Relaxed structures: Hf3Zr3TiN8

One point defect at a time was put into Hf3Zr3TiN8: N vacancy (6-fold site); C interstitial. The perfect cell has 60 atoms. Its lattice was held, and the atoms relaxed.

Hf3Zr3TiN8 (R-3m), relaxed in r2SCAN:
{"group": "R-3m", "cell": {"a": 6.34, "c": 15.617}, "sites": [["Hf", "9d", 0, 0.5, 0.5], ["N", "6c", 0, 0, 0.2474], ["N", "18h", 0.0179, 0.509, 0.2435], ["Ti", "3b", 0, 0, 0.5], ["Zr", "9e", 0, 0.5, 0]]}

Hf3Zr3TiN8 (R-3m), relaxed in PBEsol:
{"group": "R-3m", "cell": {"a": 6.303, "c": 15.508}, "sites": [["Hf", "9d", 0, 0.5, 0.5], ["N", "6c", 0, 0, 0.2479], ["N", "18h", 0.0175, 0.5087, 0.244], ["Ti", "3b", 0, 0, 0.5], ["Zr", "9e", 0, 0.5, 0]]}

A neutral N vacancy (6-fold site) in Hf3Zr3TiN8 (R-3m), 60-atom cell, relaxed in r2SCAN:
{"group": "R3m", "cell": {"a": 12.679, "c": 15.617}, "sites": [["Hf", "9b", 0.0833, 0.1666, 0.1667], ["Hf", "9b", 0.17, 0.085, 0.8353], ["Hf", "18c", 0.0836, 0.4167, 0.1666], ["N", "3a", 0, 0, 0.2474], ["N", "9b", 0, 0.5, 0.7525], ["N", "9b", 0.0788, 0.1576, 0.4228], ["N", "9b", 0.0877, 0.1754, 0.9103], ["N", "9b", 0.1578, 0.0789, 0.5762], ["N", "9b", 0.1668, 0.3335, 0.5805], ["N", "9b", 0.1756, 0.0878, 0.0899], ["N", "18c", 0.0091, 0.2546, 0.7568], ["N", "18c", 0.0879, 0.4124, 0.9102], ["Ti", "3a", 0, 0, 0.501], ["Ti", "9b", 0.0015, 0.5007, 0.4996], ["Zr", "9b", 0.0845, 0.1691, 0.6654], ["Zr", "9b", 0.1666, 0.0833, 0.3332], ["Zr", "18c", 0.0833, 0.4164, 0.6668]]}

A neutral N vacancy (6-fold site) in Hf3Zr3TiN8 (R-3m), 60-atom cell, relaxed in PBEsol:
{"group": "R3m", "cell": {"a": 12.606, "c": 15.508}, "sites": [["Hf", "9b", 0.0833, 0.1666, 0.1667], ["Hf", "9b", 0.1703, 0.0852, 0.8355], ["Hf", "18c", 0.0836, 0.4166, 0.1665], ["N", "3a", 0, 0, 0.2479], ["N", "9b", 0.0789, 0.1578, 0.4224], ["N", "9b", 0.0874, 0.1749, 0.9106], ["N", "9b", 0.1579, 0.0789, 0.5771], ["N", "9b", 0.1667, 0.3333, 0.0854], ["N", "9b", 0.1668, 0.3336, 0.581], ["N", "9b", 0.1754, 0.0877, 0.0895], ["N", "18c", 0.0087, 0.2541, 0.7562], ["N", "18c", 0.0879, 0.4125, 0.9106], ["Ti", "3a", 0, 0, 0.501], ["Ti", "9b", 0.0014, 0.5007, 0.4997], ["Zr", "9b", 0.085, 0.17, 0.665], ["Zr", "9b", 0.1666, 0.0833, 0.3332], ["Zr", "18c", 0, 0.2501, 0.0001]]}

A neutral C interstitial in Hf3Zr3TiN8 (R-3m), 60-atom cell, relaxed in r2SCAN:
61
Lattice="6.3395 3.6601 -5.2057 6.3395 -3.6601 5.2057 0 -7.3203 -5.2057" pbc="T T T"
N 8.06 -4.658 -8.972
N 6.343 -1.685 -8.972
C 4.475 -4.746 -8.854
Hf 4.748 -2.754 -7.802
Hf 7.925 -2.754 -7.782
Ti 6.336 -0.012 -7.795
N 9.491 -3.766 -6.58
N 7.831 -0.892 -6.58
N 6.322 -3.68 -6.532
Zr 1.565 -4.603 -5.192
Zr 4.728 -4.6 -5.184
Zr 7.905 -4.6 -5.191
Zr 11.078 -4.561 -5.195
Zr 6.316 -1.848 -5.191
Zr 4.749 0.922 -5.19
Zr 7.936 0.88 -5.195
N 3.153 -5.509 -3.857
N 9.493 -5.512 -3.85
N 6.32 -0.017 -3.85
N 4.65 -8.301 -3.79
N 7.922 -8.302 -3.792
N 6.327 -5.406 -3.789
N 1.484 -2.816 -3.79
N 4.829 -2.812 -3.789
N 7.822 -2.813 -3.789
N 11.142 -2.81 -3.795
N 3.119 0.017 -3.792
N 9.485 0.06 -3.795
Hf 4.741 -6.422 -2.591
Hf 7.899 -6.432 -2.573
Hf 3.156 -3.677 -2.591
Ti 6.323 -3.679 -2.592
Hf 9.493 -3.684 -2.582
Hf 1.564 -0.931 -2.579
Hf 4.727 -0.938 -2.573
Hf 7.903 -0.931 -2.582
Hf 11.075 -0.935 -2.625
Hf 6.336 1.815 -2.596
Ti 9.505 1.819 -2.59
N 11.156 -4.552 -1.382
N 4.825 -4.544 -1.392
N 7.828 -4.54 -1.39
N 6.329 -1.945 -1.391
N 7.983 0.943 -1.382
N 9.459 -7.407 -1.323
N 6.327 -7.344 -1.327
N 9.49 -1.851 -1.32
N 3.15 -1.843 -1.327
N 4.663 0.901 -1.323
Zr 6.321 -5.51 0.011
Zr 4.737 -2.765 0.011
Zr 7.885 -2.777 0.025
Zr 3.144 -0.017 0.014
Zr 9.52 -0.022 0.015
N 11.723 -0.562 0.759
N 6.327 -3.677 1.361
Hf 6.324 -1.854 2.627
Ti 9.487 -1.852 2.612
N 6.339 -5.653 3.76
N 4.621 -2.678 3.76
N 7.928 -2.752 3.869

A neutral C interstitial in Hf3Zr3TiN8 (R-3m), 60-atom cell, relaxed in PBEsol:
61
Lattice="6.3029 3.639 -5.1693 6.3029 -3.639 5.1693 0 -7.278 -5.1693" pbc="T T T"
N 8.008 -4.629 -8.917
N 6.306 -1.681 -8.917
C 4.455 -4.715 -8.8
Hf 4.719 -2.731 -7.739
Hf 7.877 -2.739 -7.729
Ti 6.299 -0.012 -7.744
N 6.285 -3.658 -6.478
N 9.436 -3.743 -6.528
N 7.787 -0.888 -6.528
Zr 1.557 -4.576 -5.157
Zr 7.86 -4.57 -5.153
Zr 11.013 -4.543 -5.159
Zr 6.283 -1.839 -5.153
Zr 4.72 0.902 -5.161
Zr 7.883 0.878 -5.159
Zr 4.702 -4.572 -5.147
N 4.626 -8.252 -3.771
N 7.878 -8.251 -3.775
N 3.134 -5.478 -3.836
N 9.437 -5.479 -3.829
N 6.289 -5.378 -3.769
N 1.477 -2.798 -3.771
N 4.798 -2.795 -3.769
N 7.78 -2.795 -3.769
N 11.079 -2.793 -3.775
N 3.104 0.017 -3.775
N 6.284 -0.018 -3.829
N 9.431 0.06 -3.775
Hf 4.713 -6.386 -2.572
Hf 7.854 -6.394 -2.559
Hf 3.137 -3.656 -2.572
Ti 6.284 -3.659 -2.57
Hf 9.436 -3.661 -2.567
Hf 1.556 -0.925 -2.563
Hf 4.701 -0.932 -2.559
Hf 7.859 -0.929 -2.567
Hf 11.011 -0.93 -2.598
Ti 3.121 1.793 -2.566
Hf 6.305 1.799 -2.569
Ti 9.45 1.808 -2.575
N 4.795 -4.519 -1.374
N 7.782 -4.516 -1.373
N 11.086 -4.528 -1.362
N 6.291 -1.933 -1.373
N 7.932 0.934 -1.362
N 9.409 -7.36 -1.311
N 6.289 -7.301 -1.311
N 3.133 -1.834 -1.311
N 9.435 -1.84 -1.306
N 4.641 0.898 -1.311
Zr 6.285 -5.478 0.012
Zr 7.846 -2.758 0.024
Zr 4.71 -2.749 0.012
Zr 3.127 -0.017 0.013
Zr 9.452 -0.016 0.008
N 11.667 -0.551 0.751
N 6.289 -3.656 1.342
Hf 6.288 -1.843 2.607
N 6.302 -5.615 3.744
N 4.599 -2.665 3.744
N 7.879 -2.738 3.849
